Trigonal ZrTi5C4 from first principles

ZrTi5C4 was modelled from HfTi5C4 (P3m1; itself made from Ti3C2 by substitution) by replacing Hf by Zr.

The geometry is from r2SCAN (our DFT code, 500 eV cutoff) under symmetry constraints. Values from the hybrid HSE06 (our DFT code) and PBEsol (our DFT code) follow a separate relaxation.

Computing times, on virtual CPUs of a shared AMD EPYC server
Method | k-points | One run
r2SCAN (our DFT code) | 11×11×2 | 41 s on 1 CPU
r2SCAN (VASP) | 11×11×2 | not given
PBEsol (our DFT code) | 11×11×2 | 20 s on 1 CPU
r2SCAN+D3(BJ)-ATM (our DFT code) | 11×11×2 | 29 s on 1 CPU
MS-PBEl (VASP) | 11×11×2 | not given
HSE06 (our DFT code) | 10×10×2 | 49 s on 4 CPUs
HSE12s (our DFT code) | 10×10×2 | 46 s on 4 CPUs
One run is the wall time to compute the 10-atom cell from scratch, at fixed geometry with those k-points, plus any analysis of its bands, orbitals and charges, which differs between methods.

A machine-learned potential finds that this structure, once disturbed, distorts and gains at least 48 meV per atom. The formation energy's elemental references include diamond-cubic C. HSE06 tends to make a metal's bands too wide and its moments too large, so a GGA is often nearer to measurement. The density of states is a broadened average over interpolated bands, and can be 20% or more from the value at the Fermi level itself.

{"space_group": "P3m1 (No. 156)", "abc_angstrom": [3.108, 3.108, 15.377], "angles": [90, 90, 120], "sites": [["C", "1b", 0.3333, 0.6667, 0.9093], ["C", "1a", 0, 0, 0.42], ["C", "1b", 0.3333, 0.6667, 0.5882], ["C", "1a", 0, 0, 0.0751], ["Ti", "1a", 0, 0, 0.8425], ["Ti", "1b", 0.3333, 0.6667, 0.352], ["Ti", "1a", 0, 0, 0.6557], ["Ti", "1c", 0.6667, 0.3333, 0.9952], ["Ti", "1c", 0.6667, 0.3333, 0.5038], ["Zr", "1b", 0.3333, 0.6667, 0.1581]]}

Method | Formation energy (eV/atom) | Volume per atom (Å³) | Density of states at E_F (states/eV per atom)
r2SCAN | −0.838 | 12.86 | 0.30
HSE06 | −0.828 | 12.70 | 0.21
PBEsol | −0.748 | 12.56 | 0.30

It has no band gap in r2SCAN, and the states at the Fermi level are mainly Ti d. It has none in HSE06 or HSE12s either.

At 0 K, the machine-learned potential MACE-MPA-0 finds it unstable, with imaginary vibration at the zone centre (down to 50i cm⁻¹).